Relaxed structures: ZnS

Biaxial strain was applied to ZnS in the (001) plane. Positive strain is tensile. The atoms and the rest of the lattice relaxed, so that the only stress is the imposed one.

ZnS (F-43m), relaxed in LDA (VASP):
{"group": "F-43m", "cell": {"a": 5.305}, "sites": [["S", "4d", 0.25, 0.25, 0.75], ["Zn", "4a", 0, 0, 0]]}

ZnS (F-43m), -2% biaxial strain in the (001) plane, relaxed in LDA (VASP):
{"group": "I-4m2", "cell": {"a": 3.676, "c": 5.433}, "sites": [["S", "2d", 0, 0.5, 0.75], ["Zn", "2a", 0, 0, 0]]}

ZnS (F-43m), -1% biaxial strain in the (001) plane, relaxed in LDA (VASP):
{"group": "I-4m2", "cell": {"a": 3.714, "c": 5.369}, "sites": [["S", "2d", 0, 0.5, 0.75], ["Zn", "2a", 0, 0, 0]]}

ZnS (F-43m), +1% biaxial strain in the (001) plane, relaxed in LDA (VASP):
{"group": "I-4m2", "cell": {"a": 3.789, "c": 5.24}, "sites": [["S", "2d", 0, 0.5, 0.75], ["Zn", "2a", 0, 0, 0]]}

ZnS (F-43m), +2% biaxial strain in the (001) plane, relaxed in LDA (VASP):
{"group": "I-4m2", "cell": {"a": 3.826, "c": 5.174}, "sites": [["S", "2c", 0, 0.5, 0.25], ["Zn", "2a", 0, 0, 0]]}

ZnS (F-43m), +2% biaxial strain in the (001) plane, other dimensions held, relaxed in LDA (VASP):
{"group": "I-4m2", "cell": {"a": 3.826, "c": 5.305}, "sites": [["S", "2c", 0, 0.5, 0.25], ["Zn", "2a", 0, 0, 0]]}
